Relaxed structures: ScNiSn

Films of ScNiSn with (100) faces were cut to different thicknesses. Each has the bulk's composition, and bare surfaces. The in-plane lattice was held at the bulk's, and all atoms relaxed.

ScNiSn (Pnma), relaxed in r2SCAN:
{"group": "Pnma", "cell": {"a": 6.673, "b": 4.347, "c": 7.442}, "sites": [["Ni", "4c", 0.2032, 0.75, 0.5813], ["Sc", "4c", 0.0117, 0.25, 0.7913], ["Sn", "4c", 0.1989, 0.25, 0.411]]}

ScNiSn (Pnma), relaxed in PBEsol:
{"group": "Pnma", "cell": {"a": 6.589, "b": 4.318, "c": 7.411}, "sites": [["Ni", "4c", 0.2086, 0.75, 0.5825], ["Sc", "4c", 0.0109, 0.25, 0.7929], ["Sn", "4c", 0.1966, 0.25, 0.4121]]}

The (100) surface of ScNiSn (Pnma), 6.6 Å film, relaxed in r2SCAN:
12
Lattice="4.3477 0 0 0 7.4388 0 0 0 19.043" pbc="T T F"
Sn 3.261 4.302 6.367
Ni 1.087 3.269 7.004
Sc 1.087 5.646 7.816
Sc 3.261 1.791 7.911
Sn 1.087 3.038 9.518
Ni 3.261 4.27 9.467
Sn 3.261 6.757 9.525
Ni 1.087 0.551 9.576
Sc 1.087 5.511 11.132
Sc 3.261 1.927 11.227
Ni 3.261 6.988 12.039
Sn 1.087 0.583 12.676

The (100) surface of ScNiSn (Pnma), 6.6 Å film, relaxed in PBEsol:
12
Lattice="4.3178 0 0 0 7.4109 0 0 0 19.043" pbc="T T F"
Sn 3.238 4.275 6.297
Ni 1.079 3.316 7.197
Sc 1.079 5.711 7.721
Sc 3.238 1.784 7.928
Ni 3.238 4.172 9.033
Sn 3.238 6.68 9.365
Sn 1.079 2.975 9.678
Ni 1.079 0.467 10.01
Sc 1.079 5.489 11.115
Sc 3.238 2.006 11.321
Ni 3.238 7.022 11.846
Sn 1.079 0.569 12.746

The (100) surface of ScNiSn (Pnma), 9.9 Å film, relaxed in r2SCAN:
18
Lattice="4.3477 0 0 0 7.4388 0 0 0 22.3376" pbc="T T F"
Sn 3.261 4.296 6.117
Ni 1.087 3.383 7.115
Sc 1.087 5.822 7.61
Sc 3.261 1.784 7.817
Ni 3.261 4.268 8.754
Ni 1.087 0.639 9.119
Sn 3.261 6.75 9.439
Sn 1.087 3.141 9.598
Sc 1.087 5.732 11.143
Sc 3.261 1.707 11.194
Sn 3.261 4.298 12.74
Sn 1.087 0.689 12.899
Ni 3.261 6.8 13.219
Ni 1.087 3.171 13.583
Sc 1.087 5.655 14.521
Sc 3.261 1.617 14.727
Ni 3.261 4.056 15.223
Sn 1.087 3.143 16.22

The (100) surface of ScNiSn (Pnma), 9.9 Å film, relaxed in PBEsol:
18
Lattice="4.3178 0 0 0 7.4109 0 0 0 22.3376" pbc="T T F"
Sn 3.238 4.437 6.244
Ni 1.079 3.485 7.119
Sc 1.079 5.87 7.832
Sc 3.238 1.789 7.897
Ni 3.238 4.289 8.874
Ni 1.079 0.62 9.583
Sn 1.079 3.125 9.569
Sn 3.238 6.717 9.701
Sc 3.238 1.891 11.131
Sc 1.079 5.52 11.207
Sn 1.079 0.694 12.637
Sn 3.238 4.286 12.769
Ni 3.238 6.791 12.755
Ni 1.079 3.122 13.463
Sc 1.079 5.622 14.441
Sc 3.238 1.541 14.506
Ni 3.238 3.926 15.218
Sn 1.079 2.974 16.094

The (100) surface of ScNiSn (Pnma), 13.2 Å film, relaxed in r2SCAN:
24
Lattice="4.3477 0 0 0 7.4388 0 0 0 25.6322" pbc="T T F"
Sn 3.261 4.368 6.189
Ni 1.087 3.428 6.994
Sc 1.087 5.786 7.833
Sc 3.261 1.72 7.858
Ni 3.261 4.251 8.88
Sn 1.087 3.058 9.453
Ni 1.087 0.546 9.559
Sn 3.261 6.698 9.727
Sc 3.261 2.053 11.136
Sc 1.087 5.334 11.266
Sn 1.087 0.619 12.458
Ni 3.261 6.773 12.454
Ni 1.087 3.054 13.178
Sn 3.261 4.339 13.174
Sc 3.261 1.615 14.366
Sc 1.087 5.773 14.496
Sn 1.087 2.978 15.905
Ni 3.261 4.266 16.074
Sn 3.261 6.777 16.179
Ni 1.087 0.531 16.752
Sc 3.261 2.066 17.799
Sc 1.087 5.439 17.775
Ni 3.261 7.147 18.638
Sn 1.087 0.648 19.444

The (100) surface of ScNiSn (Pnma), 13.2 Å film, relaxed in PBEsol:
24
Lattice="4.3178 0 0 0 7.4109 0 0 0 25.6322" pbc="T T F"
Sn 3.238 4.375 6.269
Ni 1.079 3.409 7.071
Sc 3.238 1.707 7.914
Sc 1.079 5.771 7.896
Ni 3.238 4.237 8.943
Sn 1.079 3.043 9.519
Ni 1.079 0.545 9.604
Sn 3.238 6.673 9.781
Sc 3.238 2.042 11.165
Sc 1.079 5.313 11.284
Sn 1.079 0.609 12.462
Ni 3.238 6.743 12.497
Ni 1.079 3.038 13.135
Sn 3.238 4.315 13.17
Sc 3.238 1.608 14.348
Sc 1.079 5.748 14.468
Sn 1.079 2.967 15.851
Ni 3.238 4.25 16.028
Sn 3.238 6.749 16.114
Ni 1.079 0.531 16.689
Sc 3.238 2.065 17.736
Sc 1.079 5.412 17.718
Ni 3.238 7.114 18.562
Sn 1.079 0.669 19.363
